Relaxed structures: Ti2O

The amount of V in Ti2O was varied, by putting it in place of one Ti atom in cells of 27, 12 and 6 atoms. In each cell the atoms and the lattice relaxed.

V substituting for Ti in Ti2O (P-3m1), 5.56% V, relaxed in PBE (VASP):
{"group": "R3m", "cell": {"a": 8.908, "c": 14.408}, "sites": [["O", "9b", 0.2221, 0.4441, 0.7773], ["O", "9b", 0.2221, 0.111, 0.7787], ["O", "9b", 0.2221, 0.4442, 0.111], ["Ti", "3a", 0, 0, 0.1996], ["Ti", "3a", 0, 0, 0.5338], ["Ti", "9b", 0.1103, 0.2206, 0.6898], ["Ti", "9b", 0.1103, 0.2207, 0.0212], ["Ti", "9b", 0.1111, 0.2221, 0.3551], ["Ti", "18c", 0.0015, 0.3341, 0.5331], ["V", "3a", 0, 0, 0.8684]]}

V substituting for Ti in Ti2O (P-3m1), 12.5% V, relaxed in PBE (VASP):
12
Lattice="-2.9594 -0.0047 4.7959 2.9594 -0.0047 4.7959 -2.9594 5.1174 -0.0051" pbc="T T T"
Ti -2.959 1.708 3.529
V 0 1.696 3.483
Ti -4.43 4.253 3.523
Ti -1.489 4.253 3.523
O -2.959 0 4.799
O 0 0.004 4.795
O -1.477 2.548 4.784
O 1.477 2.548 4.784
Ti 0 3.406 6.048
Ti -1.482 0.855 6.084
Ti 1.482 0.855 6.084
Ti -2.959 3.404 6.091

V substituting for Ti in Ti2O (P-3m1), 25% V, relaxed in PBE (VASP):
6
Lattice="2.9458 0 0 -1.4729 2.5512 0 0 0 9.5033" pbc="T T T"
O 0 0 0.031
Ti 1.473 0.85 1.312
V 0 1.701 3.5
O 0 0 4.7
Ti 1.473 0.85 5.98
Ti 0 1.701 8.235
